Rb3MnNiO4 (Cmcm)

The starting structure is that of K3Ni2O4 (Cmcm), with the Ni on one of its sites replaced by Mn, and K replaced by Rb.

Method
VASP relaxed the atoms and the lattice in PBE+U, with PBE PAW potentials (O, Mn_pv, Ni_pv, Rb_sv), a 520 eV cutoff, Gaussian smearing of 0.05 eV, U = 3.9 eV on Mn d, U = 6.2 eV on Ni d and 4×4×2 k-points along the computed cell's own vectors. r2SCAN was run once at that geometry, with no U, from the same starting spins. The spins are collinear and spin–orbit coupling is left out, so no moment has an orbital part. An atom's moment is the part within a sphere round it, so the atoms' moments needn't add up to the cell's. In a test, such moments on V to Ni lay typically 0.2 to 0.4 μB from measured ordered moments. In a test, a search of spin orders like the one below ended with antiparallel spins for three in four known antiferromagnets, and with parallel ones for seven in eight ferromagnets.

Computing times, on virtual CPUs of a shared server
Method | k-points | Work | Runs | Total CPU time
PBE+U (VASP) | 4×4×2 | 1 cell of 18 atoms, relaxed | 16 | 17 h
r2SCAN (VASP) | 4×4×2 | 1 cell of 18 atoms, fixed geometry | 1 | 43 min
A total includes any relaxation, mostly from another method's geometry, and further runs for band edges, spin states, other properties or references, whose cells and meshes can differ.

The PBE+U formation energy is against the pure elements, each relaxed by the same method but with no U on Mn or Ni. It includes the fitted corrections of Wang et al. (2021) that the Materials Project uses: −0.687 eV for each O, −1.668 eV for each Mn and −2.541 eV for each Ni. In a test on known compounds, such values lay typically 0.05 eV per atom from measured enthalpies, and over 0.18 in one case of ten. It doesn't show whether the crystal is stable against other compounds.

Structure
The crystal is orthorhombic, Cmcm (No. 63), with a = 6.417 Å, b = 9.769 Å, c = 10.910 Å. These and the sites are of the conventional cell, and the computed one has 18 atoms.

Element | Site | Position | Spin moment in PBE+U (μB) | Spin moment in r2SCAN (μB)
O | 16h | 0.3014, 0.0626, 0.1183 | −0.01 | 0.02
Mn | 4b | 0, 1/2, 0 | 3.78 | 3.59
Ni | 4c | 0, 0.5631, 1/4 | 0.02 | 0.05
Rb | 4c | 0, 0.2016, 1/4 | 0.00 | 0.00
Rb | 8f | 0, 0.1484, 0.5786 | 0.00 | 0.00

Results
Net spin moment of the 18-atom cell: PBE+U gives 8.00 μB, r2SCAN gives 8.00 μB
Formation energy: PBE+U gives −1.536 eV/atom
Volume: PBE+U gives 19.00 Å³ per atom

In PBE+U the state given has parallel spins, and a gap at the computed k-points. Its spins started with sizes of 5 μB on Mn and 1 μB on Ni. The crystal was first relaxed from a start with parallel spins, and one other pattern of signs was then tried at that geometry. The first state is the one given. The other had antiparallel spins that cancel, and lay within 1 meV per atom of Mn of it, above or below. So small a difference leaves the true order open. The same was done from high starting moments on Ni, which ended 8 meV per atom higher, with up to 1.7 μB on Ni. The relaxation kept the symmetry of the atoms and their starting spins. Any distortions of under 0.02 Å were then averaged out.